Relaxed structures: CeCoNiAs2

A uniaxial stress strained CeCoNiAs2 along [110]. Positive strain is tensile. Indices refer to the conventional cell of the ordered crystal (P4/nmm). The atoms and the rest of the lattice relaxed, so that the only stress is the imposed one.

CeCoNiAs2 (P4/nmm), -1.2% uniaxial strain along [110], relaxed in r2SCAN (VASP):
{"group": "Cmme", "cell": {"a": 5.828, "b": 5.926, "c": 9.202}, "sites": [["As", "4b", 0.25, 0, 0.5], ["As", "4g", 0, 0.25, 0.1336], ["Ce", "4g", 0, 0.25, 0.7513], ["Co", "4g", 0, 0.25, 0.3871], ["Ni", "4a", 0.25, 0, 0]]}

CeCoNiAs2 (P4/nmm), -1.2% uniaxial strain along [110], relaxed in PBEsol (VASP):
{"group": "Cmme", "cell": {"a": 5.764, "b": 5.859, "c": 9.204}, "sites": [["As", "4b", 0.25, 0, 0.5], ["As", "4g", 0, 0.25, 0.1337], ["Ce", "4g", 0, 0.25, 0.7506], ["Co", "4g", 0, 0.25, 0.3844], ["Ni", "4a", 0.25, 0, 0]]}

CeCoNiAs2 (P4/nmm), -2.4% uniaxial strain along [110], relaxed in r2SCAN (VASP):
{"group": "Cmme", "cell": {"a": 5.757, "b": 5.955, "c": 9.235}, "sites": [["As", "4b", 0.25, 0, 0.5], ["As", "4g", 0, 0.25, 0.1336], ["Ce", "4g", 0, 0.25, 0.751], ["Co", "4g", 0, 0.25, 0.3865], ["Ni", "4a", 0.25, 0, 0]]}

CeCoNiAs2 (P4/nmm), -2.4% uniaxial strain along [110], relaxed in PBEsol (VASP):
{"group": "Cmme", "cell": {"a": 5.694, "b": 5.884, "c": 9.243}, "sites": [["As", "4b", 0.25, 0, 0.5], ["As", "4g", 0, 0.25, 0.1337], ["Ce", "4g", 0, 0.25, 0.7503], ["Co", "4g", 0, 0.25, 0.3837], ["Ni", "4a", 0.25, 0, 0]]}

CeCoNiAs2 (P4/nmm), -3.6% uniaxial strain along [110], relaxed in r2SCAN (VASP):
{"group": "Cmme", "cell": {"a": 5.687, "b": 5.984, "c": 9.27}, "sites": [["As", "4b", 0.25, 0, 0.5], ["As", "4g", 0, 0.25, 0.1335], ["Ce", "4g", 0, 0.25, 0.7508], ["Co", "4g", 0, 0.25, 0.3858], ["Ni", "4a", 0.25, 0, 0]]}

CeCoNiAs2 (P4/nmm), -3.6% uniaxial strain along [110], relaxed in PBEsol (VASP):
{"group": "Cmme", "cell": {"a": 5.624, "b": 5.909, "c": 9.284}, "sites": [["As", "4b", 0.25, 0, 0.5], ["As", "4g", 0, 0.25, 0.1336], ["Ce", "4g", 0, 0.25, 0.7501], ["Co", "4g", 0, 0.25, 0.3829], ["Ni", "4a", 0.25, 0, 0]]}

CeCoNiAs2 (P4/nmm), -3.6% uniaxial strain along [110], other dimensions held, relaxed in r2SCAN (VASP):
{"group": "Cmme", "cell": {"a": 5.687, "b": 5.899, "c": 9.169}, "sites": [["As", "4b", 0.25, 0, 0.5], ["As", "4g", 0, 0.25, 0.1335], ["Ce", "4g", 0, 0.25, 0.7512], ["Co", "4g", 0, 0.25, 0.3854], ["Ni", "4a", 0.25, 0, 0]]}

CeCoNiAs2 (P4/nmm), -3.6% uniaxial strain along [110], other dimensions held, relaxed in PBEsol (VASP):
{"group": "Cmme", "cell": {"a": 5.624, "b": 5.834, "c": 9.168}, "sites": [["As", "4b", 0.25, 0, 0.5], ["As", "4g", 0, 0.25, 0.1336], ["Ce", "4g", 0, 0.25, 0.7505], ["Co", "4g", 0, 0.25, 0.3829], ["Ni", "4a", 0.25, 0, 0]]}
